Relaxed structures: Ni2Ge

In Ni2Ge, one Ge atom in 12 was replaced by Al, Si or In. All runs used one cell of 36 atoms, in which the atoms and the lattice relaxed.

Al substituting for Ge in Ni2Ge (P63/mmc), 1 in 12, relaxed in PBEsol (VASP):
{"group": "P-62m", "cell": {"a": 6.888, "c": 10.006}, "sites": [["Al", "1a", 0, 0, 0], ["Ge", "1b", 0, 0, 0.5], ["Ge", "2c", "1/3", "2/3", 0], ["Ge", "2d", "1/3", "2/3", 0.5], ["Ge", "6i", 0, 0.3319, 0.2473], ["Ni", "2e", 0, 0, 0.2568], ["Ni", "3f", 0, 0.3387, 0], ["Ni", "3g", 0, 0.3324, 0.5], ["Ni", "4h", "1/3", "2/3", 0.2494], ["Ni", "6i", 0, 0.6635, 0.3751], ["Ni", "6i", 0, 0.6714, 0.125]]}

Si substituting for Ge in Ni2Ge (P63/mmc), 1 in 12, relaxed in PBEsol (VASP):
{"group": "P-62m", "cell": {"a": 6.87, "c": 10.012}, "sites": [["Ge", "1b", 0, 0, 0.5], ["Ge", "2c", "1/3", "2/3", 0], ["Ge", "2d", "1/3", "2/3", 0.5], ["Ge", "6i", 0, 0.3332, 0.2502], ["Ni", "2e", 0, 0, 0.2408], ["Ni", "3f", 0, 0.3271, 0], ["Ni", "3g", 0, 0.3338, 0.5], ["Ni", "4h", "1/3", "2/3", 0.2502], ["Ni", "6i", 0, 0.667, 0.1238], ["Ni", "6i", 0, 0.6693, 0.3745], ["Si", "1a", 0, 0, 0]]}

In substituting for Ge in Ni2Ge (P63/mmc), 1 in 12, relaxed in PBEsol (VASP):
{"group": "P-62m", "cell": {"a": 6.928, "c": 10.049}, "sites": [["Ge", "1b", 0, 0, 0.5], ["Ge", "2c", "1/3", "2/3", 0], ["Ge", "2d", "1/3", "2/3", 0.5], ["Ge", "6i", 0, 0.3317, 0.2475], ["In", "1a", 0, 0, 0], ["Ni", "2e", 0, 0, 0.2638], ["Ni", "3f", 0, 0.3506, 0], ["Ni", "3g", 0, 0.3324, 0.5], ["Ni", "4h", "1/3", "2/3", 0.2516], ["Ni", "6i", 0, 0.6628, 0.3763], ["Ni", "6i", 0, 0.6648, 0.1282]]}
